Sr2CrOF6 (Cc)

The starting structure is that of Ba2TiOF6 (Cc), with Ti replaced by Cr, and Ba replaced by Sr.

Method
VASP relaxed the atoms and the lattice in PBE+U, with PBE PAW potentials (O, F, Cr_pv, Sr_sv), a 520 eV cutoff, Gaussian smearing of 0.05 eV, U = 3.7 eV on Cr d and 4×4×4 k-points along the computed cell's own vectors. r2SCAN was run once at that geometry, with no U, from the same starting spins. Its potential for Cr has the 3p shell in the core. The spins are collinear and spin–orbit coupling is left out, so no moment has an orbital part. An atom's moment is the part within a sphere round it, so the atoms' moments needn't add up to the cell's. In a test, such moments on V to Ni lay typically 0.2 to 0.4 μB from measured ordered moments. In a test, a search of spin orders like the one below ended with antiparallel spins for three in four known antiferromagnets, and with parallel ones for seven in eight ferromagnets.

Computing times, on virtual CPUs of a shared Intel Xeon server
Method | k-points | Work | Runs | Total CPU time
PBE+U (VASP) | 4×4×4 | 1 cell of 20 atoms, relaxed | 4 | 4.5 h
r2SCAN (VASP) | 4×4×4 | 1 cell of 20 atoms, fixed geometry | 1 | 2.4 h
A total includes any relaxation, mostly from another method's geometry, and further runs for band edges, spin states, other properties or references, whose cells and meshes can differ.

The PBE+U formation energy is against the pure elements, each relaxed by the same method but with no U on Cr. It includes the fitted corrections of Wang et al. (2021) that the Materials Project uses: −0.687 eV for each O, −0.462 eV for each F and −1.999 eV for each Cr. In a test on known compounds, such values lay typically 0.05 eV per atom from measured enthalpies, and over 0.18 in one case of ten. It doesn't show whether the crystal is stable against other compounds.

Structure
The crystal is monoclinic, Cc (No. 9), with a = 11.066 Å, b = 8.889 Å, c = 6.866 Å, β = 125.0°. These and the sites are of the conventional cell, and the computed one has 20 atoms.

Element | Site | Position | Spin moment in PBE+U (μB) | Spin moment in r2SCAN (μB)
O | 4a | 0.1616, 0.5657, 0.1321 | −0.27 | −0.28
F | 4a | 0.1147, 0.0367, 0.8901 | 0.00 | 0.00
F | 4a | 0.4828, 0.0947, 0.2417 | 0.00 | 0.01
F | 4a | 0.2802, 0.3260, 0.0614 | 0.01 | 0.02
F | 4a | 0.0764, 0.3083, 0.2318 | 0.00 | 0.01
F | 4a | 0.3575, 0.5959, 0.0178 | 0.00 | 0.02
F | 4a | 0.3045, 0.1491, 0.7231 | −0.01 | −0.01
Cr | 4a | 0.1733, 0.4961, 0.3963 | 2.28 | 2.21
Sr | 4a | 0.2963, 0.1198, 0.3448 | 0.00 | 0.00
Sr | 4a | 0.0020, 0.1725, 0.5040 | 0.00 | 0.00

Results
Net spin moment of the 20-atom cell: PBE+U gives 4.00 μB, r2SCAN gives 4.00 μB
Formation energy: PBE+U gives −3.520 eV/atom
Volume: PBE+U gives 13.82 Å³ per atom

In PBE+U the state given has parallel spins, and a gap at the computed k-points. Its spins started with sizes of 4 μB on Cr. The crystal was first relaxed from a start with parallel spins, and one other pattern of signs was then tried at that geometry. The first state is the one given. The other had antiparallel spins that cancel, and lay 119 meV per atom of Cr above it. An order that wasn't tried may lie lower. The relaxation kept the symmetry of the atoms and their starting spins. Any distortions of under 0.02 Å were then averaged out.